Relaxed structures: CdIn2SiO6

In CdIn2SiO6, every In atom was replaced by Al or Ga. Each began in the structure of CdIn2SiO6, and the atoms and the lattice relaxed within its symmetry.

CdIn2SiO6 (P-6m2), unstable to distortion according to a learned potential, relaxed in PBEsol (VASP):
{"group": "P-6m2", "cell": {"a": 3.46, "c": 12.274}, "sites": [["Cd", "1c", "1/3", "2/3", 0], ["In", "2g", 0, 0, 0.2615], ["O", "1a", 0, 0, 0], ["O", "1b", 0, 0, 0.5], ["O", "2h", "1/3", "2/3", 0.2043], ["O", "2i", "2/3", "1/3", 0.3655], ["Si", "1f", "2/3", "1/3", 0.5]]}

CdGa2SiO6 (P-6m2), held on the lattice of CdIn2SiO6, relaxed in PBEsol (VASP):
{"group": "P-6m2", "cell": {"a": 3.461, "c": 12.263}, "sites": [["Cd", "1c", "1/3", "2/3", 0], ["Ga", "2g", 0, 0, 0.2689], ["O", "1a", 0, 0, 0], ["O", "1b", 0, 0, 0.5], ["O", "2h", "1/3", "2/3", 0.2208], ["O", "2i", "2/3", "1/3", 0.3647], ["Si", "1f", "2/3", "1/3", 0.5]]}
